Sn2Si2SO7 (Cm)

Sn2Si2SO7 was built from HfSiO4 (I41/amd) by replacing 12.5% of the O by S in an ordered pattern, then replacing Hf by Sn.

Method
The geometry is from r2SCAN (VASP, 520 eV cutoff) under symmetry constraints. Single-point runs followed with the hybrid PBE0@PBE (GPAW). Values from PBE (GPAW) and the machine-learned potential SevenNet-l3i5 follow a separate relaxation.

Computing times, on virtual CPUs of a shared server
Method | k-points | One run
r2SCAN (VASP) | 5×5×5 | not given
r2SCAN (GPAW) | 5×5×5 | 4.2 min on 8 CPUs
PBE (GPAW) | 5×5×5 | 4.6 min on 4 CPUs
SCAN (GPAW) | 5×5×5 | 8.6 min on 8 CPUs
PBE0@PBE (GPAW) | 3×3×3 | 2.8 min on 4 CPUs
SevenNet-l3i5 | n/a | under 1 s on 1 CPU
One run is the wall time to compute the 12-atom cell from scratch, at fixed geometry with those k-points, plus any analysis of its bands, orbitals and charges, which differs between methods.

The formation energy's elemental references include the S8 molecule.

Properties
Band gap (eV): r2SCAN gives 1.55, PBE0@PBE gives 3.01, PBE gives 0.84
Formation energy (eV/atom): r2SCAN gives −1.962, PBE gives −1.691, SevenNet-l3i5 gives −1.753
Volume per atom (Å³): r2SCAN gives 12.76, PBE gives 13.47, SevenNet-l3i5 gives 13.64
Bulk modulus (GPa): SevenNet-l3i5 gives 56
Harmonic-mean electron mass (m_e): r2SCAN gives 0.335, PBE gives 0.316

In r2SCAN the gap is direct; the valence edge is mainly S p and O p.

Stability
At 0 K, SevenNet-l3i5 finds no imaginary vibration at the zone centre.

Structure
The crystal is monoclinic, Cm (No. 8), with a = 9.095 Å, b = 6.644 Å, c = 6.153 Å, β = 124.5°. Its sites are S 2a (0.170, 0, 0.862); O 4b (0.484, 0.179, 0.923), 2a (0.784, 0, 0.439), 4b (0.004, 0.181, 0.310), 2a (0.390, 0, 0.447), 2a (0.713, 0, 0.824); Si 2a (0.518, 0, 0.768), 2a (0.966, 0, 0.455); Sn 2a (0.971, 0, 0.993), 2a (0.512, 0, 0.246).